Computed properties of YNi2Cu4 (I4/mmm)

The starting structure is a calculated one from the Alexandria database (agm005941424).

Method
Structure relaxed by r2SCAN in our DFT code. Also run on that structure: the hybrid HSE06 (our DFT code) and the hybrid HSE12s+SOC (our DFT code). Relaxed separately: PBEsol (our DFT code).

Computing times, on virtual CPUs of a shared AMD EPYC server
Method | k-points | One run
r2SCAN (our DFT code) | 9×9×9 | 52 s on 1 CPU
r2SCAN (VASP) | 9×9×9 | not given
PBEsol (our DFT code) | 9×9×9 | 42 s on 1 CPU
mBEEF (VASP) | 9×9×9 | not given
r2SCAN (our DFT code, second run) | 9×9×9 | 33 s on 1 CPU
HSE06 (our DFT code) | 9×9×9 | 43 s on 12 CPUs
HSE12s+SOC (our DFT code) | 9×9×9 | 7.2 min on 16 CPUs
One run is the wall time to compute the 7-atom cell from scratch, at fixed geometry with those k-points, plus any analysis of its bands, orbitals and charges, which differs between methods.

The properties listed below are for a state with no moment on Ni. HSE06 tends to make a metal's bands too wide and its moments too large, so a GGA is often nearer to measurement. HSE12s+SOC tends to make a metal's bands too wide and its moments too large, so a GGA is often nearer to measurement. HSE12s is a refit of the screened hybrid HSE06, with more exact exchange of half the range. The density of states is a broadened average over interpolated bands, and can be 20% or more from the value at the Fermi level itself.

Structure
The crystal is tetragonal (I4/mmm). Its primitive cell in extended XYZ format, in Å:
7
Lattice="-3.1114 3.1114 2.4038 3.1114 -3.1114 2.4038 3.1114 3.1114 -2.4038" pbc="T T T"
Ni 0 3.111 1.202
Ni 3.111 0 1.202
Cu 1.906 1.906 0
Cu 1.206 1.206 2.404
Cu 1.206 -1.206 2.404
Cu -1.206 1.206 2.404
Y 0 0 0

Properties
Property | Method and value
Formation energy (eV/atom) | r2SCAN gives −0.144, PBEsol gives −0.166
Volume per atom (Å³) | r2SCAN gives 13.30, PBEsol gives 13.08
Bulk modulus (GPa) | PBEsol gives 147
Density of states at E_F (states/eV per atom) | r2SCAN gives 0.48, HSE06 gives 0.33, PBEsol gives 0.51, HSE12s+SOC gives 0.32
Shear modulus (GPa) | PBEsol gives 54
Debye temperature from elasticity (K) | PBEsol gives 360
Highest phonon at Γ (cm⁻¹) | PBEsol gives 293

It has no band gap in r2SCAN. It has none in HSE06 or HSE12s+SOC either.

Stability
At 0 K, PBEsol finds no imaginary vibration at the zone centre.